Relaxed structures: HfSi2

One point defect at a time was put into HfSi2: Hf vacancy; H interstitial; C interstitial. The perfect cell has 30 atoms. Its lattice was held, and the atoms relaxed.

A neutral H interstitial in HfSi2 (Cmcm), 30-atom cell, relaxed in PBEsol (VASP):
31
Lattice="-3.6525 0 -7.2748 7.3049 0 -3.6374 1.8262 -7.1789 3.6374" pbc="T T T"
Hf 3.662 -1.49 -8.256
Hf 1.84 -5.641 -6.427
Hf 5.498 -5.649 -6.427
Si 0.024 -3.571 -6.418
Si 3.67 -3.572 -6.427
Si -1.793 -0.753 -6.425
Si 1.844 -0.777 -6.427
Si 5.499 -0.781 -6.426
Si 0.03 -6.364 -4.604
Si 3.671 -6.338 -4.594
Si -1.8 -3.568 -4.607
Si 1.847 -3.565 -4.6
Si 5.486 -3.58 -4.621
Hf 0.024 -1.488 -4.6
Hf 3.676 -1.486 -4.61
Hf 1.844 -5.651 -2.776
Hf 5.495 -5.657 -2.789
Si 7.36 -3.689 -2.787
Si 0.028 -3.572 -2.785
Si 3.678 -3.571 -2.79
H 6.668 -2.072 -2.788
Si 1.854 -0.774 -2.782
Si 5.448 -0.673 -2.787
Si 0.021 -6.371 -0.962
Si 3.68 -6.382 -0.973
Si 7.332 -6.346 -0.983
Si 1.852 -3.567 -0.962
Si 5.486 -3.58 -0.959
Hf 0.012 -1.49 -0.957
Hf 3.679 -1.491 -0.968
Hf 1.871 -5.678 0.849

A neutral C interstitial in HfSi2 (Cmcm), 30-atom cell, relaxed in PBEsol (VASP):
31
Lattice="-3.6525 0 -7.2748 7.3049 0 -3.6374 1.8262 -7.1789 3.6374" pbc="T T T"
Hf 0.059 -1.462 -8.184
Hf 3.688 -1.442 -7.919
Hf 5.538 -5.634 -6.365
Si -1.917 -0.872 -6.369
Si 5.538 -0.63 -6.365
Hf 1.87 -5.634 -6.336
Si 0.063 -3.552 -6.348
Si 3.703 -3.6 -6.327
Si 1.813 -0.703 -6.296
Si 3.735 -6.405 -4.573
Si 5.521 -3.564 -4.593
Hf 3.757 -1.449 -4.556
Si 0.035 -6.405 -4.521
Si -1.751 -3.564 -4.501
Si 1.885 -3.539 -4.547
Hf 0.013 -1.449 -4.537
Hf 1.9 -5.634 -2.757
Si 0.067 -3.6 -2.766
Si 1.957 -0.703 -2.797
Hf 5.539 -5.601 -2.722
Si 7.364 -3.651 -2.728
Si 3.707 -3.552 -2.746
C 7.364 -1.806 -2.728
Si 5.687 -0.872 -2.724
Hf 0.083 -1.442 -1.175
Si 0.047 -6.358 -0.969
Si 1.92 -3.566 -0.969
Si 3.711 -6.26 -0.909
Si 5.503 -3.566 -0.85
Si 7.376 -6.358 -0.85
Hf 1.884 -5.601 0.903
